MgSnN2 (P3m1)

This crystal was derived from MgGeN2 (P3m1; itself made from AlN by substitution) by replacing Ge by Sn.

Method
The geometry is from PBE (VASP, 520 eV cutoff) under symmetry constraints. Single-point runs followed with the hybrid HSEsol (VASP). Values from the machine-learned potential PET-OMat-S+D3(BJ) and r2SCAN (VASP) follow a separate relaxation.

Computing times, on virtual CPUs of a shared server
Method | k-points | One run
PBE (VASP) | 11×11×6 | 40 s on 1 CPU
r2SCAN (VASP) | 11×11×6 | 2.6 min on 1 CPU
HSEsol (VASP) | 6×6×3 | 6.3 min on 1 CPU
PET-OMat-S+D3(BJ) | n/a | under 1 s on 1 CPU
One run is the wall time to compute the 4-atom cell from scratch, at fixed geometry with those k-points, plus any analysis of its bands, orbitals and charges, which differs between methods.

Structure
The crystal is trigonal (P3m1). Its primitive cell in fractional coordinates:
a, b, c = 3.453, 3.453, 5.596 Å; α, β, γ = 90°, 90°, 120°
N 0 0 0.8802
N 0.6667 0.3333 0.3727
Mg 0.6667 0.3333 0.9863
Sn 0 0 0.5208

Mg has 4 N at 2.08 to 2.16 Å; Sn has 4 N at 2.01 to 2.16 Å.

Stability
At 0 K, PBE finds no imaginary vibration at the zone centre.

Properties
Property | Method and value
Band gap (eV) | PBE gives 0.00, HSEsol gives 0.54
Formation energy (eV/atom) | PBE gives −0.244, PET-OMat-S+D3(BJ) gives −0.411, r2SCAN gives −0.415
Volume per atom (Å³) | PBE gives 14.44, PET-OMat-S+D3(BJ) gives 14.08, r2SCAN gives 14.03
Bulk modulus (GPa) | PBE gives 114, PET-OMat-S+D3(BJ) gives 120
Shear modulus (GPa) | PBE gives 57, PET-OMat-S+D3(BJ) gives 60
Highest TO phonon at Γ (cm⁻¹) | PBE gives 639, PET-OMat-S+D3(BJ) gives 646

It has no band gap in PBE.

Experiment
The measured band gap is 2.24 eV (Gogova et al., 2026; on samples of about this composition whose sites are disordered), while HSEsol gives 0.54 eV.